Relaxed structures: Y2C2IBr

Sheets with different numbers of (001) layers were taken from layered Y2C2IBr, stacked as in the bulk. Indices refer to the conventional cell of the ordered crystal (Cm). Each sheet stands free in vacuum, and its atoms and in-plane lattice relaxed.

Y2C2IBr (Cm), relaxed in PBE+D3(BJ) (GPAW):
{"group": "Cm", "cell": {"a": 7.055, "b": 3.8, "c": 10.083, "beta": 94.36}, "sites": [["Br", "2a", 0.1775, 0, 0.6705], ["C", "2a", 0.0742, 0.5, 0.96], ["C", "2a", 0.4232, 0, 0.0314], ["I", "2a", 0.3278, 0.5, 0.3464], ["Y", "2a", 0.1419, 0, 0.1368], ["Y", "2a", 0.3555, 0.5, 0.8549]]}

A sheet of Y2C2IBr (Cm), 1 layer, relaxed in PBE+D3(BJ) (GPAW):
6
Lattice="3.8034 0 0 -1.9017 3.521 0 0 0 19.8039" pbc="T T F"
I 1.902 2.038 6.487
Y 0 0.892 8.608
C 0 2.954 9.672
C 1.902 0.556 10.386
Y 1.902 2.616 11.453
Br 0 1.508 13.315

A sheet of Y2C2IBr (Cm), 2 layers, relaxed in PBE+D3(BJ) (GPAW):
12
Lattice="3.8015 0 0 -1.9007 3.5204 0 0 0 29.8977" pbc="T T F"
I 1.901 2.027 6.483
Y 0 0.881 8.604
C 0 2.941 9.668
C 1.901 0.544 10.382
Y 1.901 2.604 11.445
Br 0 1.494 13.303
I 1.901 2.817 16.594
Y 0 1.671 18.705
C 1.901 0.212 19.771
C 1.901 1.335 20.485
Y 1.901 3.396 21.551
Br 0 2.287 23.413
